Crystal record: CrCuSi2Te6 (R3)

This crystal was built from CrSiTe3 (R-3) by replacing 50% of the Cr by Cu in an ordered pattern.

We optimised the atoms and lattice with plane-wave r2SCAN+D3(BJ) in our DFT code, keeping the symmetry. For comparison we relaxed it with the hybrid HSE06+D3(BJ) (our DFT code).

Computing times, on virtual CPUs of a shared Intel Xeon server
Method | k-points | One run
r2SCAN+D3(BJ) (our DFT code) | 6×6×6 | 5.6 min on 2 CPUs
r2SCAN (our DFT code) | 6×6×6 | 3.1 min on 2 CPUs
HISS (our DFT code) | 3×3×3 | 9.5 min on 2 CPUs
HSE06+D3(BJ) (our DFT code) | 6×6×6 | 4.3 min on 16 CPUs
PBEsol+DMFT (w2dynamics) | 6×6×6 | not given
One run is the wall time to compute the 10-atom cell from scratch, at fixed geometry with those k-points, plus any analysis of its bands, orbitals and charges, which differs between methods. DMFT's k-points and times are for primitive cells, which can have fewer atoms, and one run covers its bands and all the iterations of its loop.

HSE06+D3(BJ) (our DFT code): In tests on layered crystals, this functional made a layer's own lattice about 1% too small, and put the layers about 3% too close. HSE06+D3(BJ) tends to make a metal's bands too wide and its moments too large, so a GGA is often nearer to measurement. The density of states is a broadened average over interpolated bands, and can be 20% or more from the value at the Fermi level itself. Bulk CrCuSi2Te6 was computed with parallel spins. At its relaxed geometry under rVV10, the lower of two antiparallel starts ends within 15 meV per magnetic atom, so the true order is left open. A review of the runs doubts the spin moment per atom, formation energy, density of states and volume per atom from LDA (CP2K), as the run may have ended in a false, metastable or unconverged electronic or spin state.

Formation energy (eV/atom): r2SCAN+D3(BJ) gives −0.141, HSE06+D3(BJ) gives −0.169
Spin moment per atom (μB): r2SCAN+D3(BJ) gives 0.20, HSE06+D3(BJ) gives 0.16
Volume per atom (Å³): r2SCAN+D3(BJ) gives 26.93, HSE06+D3(BJ) gives 24.69
Density of states within 0.4 eV of E_F (states/eV per atom): r2SCAN+D3(BJ) gives 0.45, HSE06+D3(BJ) gives 0.34

It has no band gap in r2SCAN+D3(BJ), and the states at the Fermi level are mainly Te p. It has none in HSE06+D3(BJ) either. Local-orbital LDA in the program CP2K disagrees on the density of states within 0.4 eV of E_F, giving 0.73 states/eV per atom. The hybrid HISS in our DFT code disagrees on the spin moment per atom, giving 0.50 μB. Dynamical mean-field theory (PBEsol+DMFT in w2dynamics; U = 4.5 eV and J = 0.7 eV on Cr d; U = 9.4 eV and J = 0.98 eV on Cu d; a static U of 2 eV on Te p) describes the paramagnet at 600 K. Such results depend on U and J, and some true Mott insulators stay metals. The paramagnet is a metal whose carriers scatter off the localised d electrons of Cr, so no mass enhancement is given. It has unscreened d moments of up to 3.4 μB.

At 0 K, r2SCAN+D3(BJ) finds no imaginary vibration at the zone centre. Its r2SCAN+D3(BJ) energy of mixing from CrSiTe3 and CuSiTe3 in the R-3 structure is +19 meV/atom.

data_CrCuSi2Te6
_symmetry_space_group_name_H-M 'R3'
_symmetry_Int_Tables_number 146
_cell_length_a 6.779
_cell_length_b 6.779
_cell_length_c 20.297
_cell_angle_alpha 90
_cell_angle_beta 90
_cell_angle_gamma 120
loop_
_atom_site_label
_atom_site_fract_x
_atom_site_fract_y
_atom_site_fract_z
Si1 0 0 0.4427
Si2 0 0 0.5556
Cu1 0 0 0.166
Cr1 0 0 0.8346
Te1 0.3367 0.0314 0.083
Te2 0.3304 0.3041 0.2507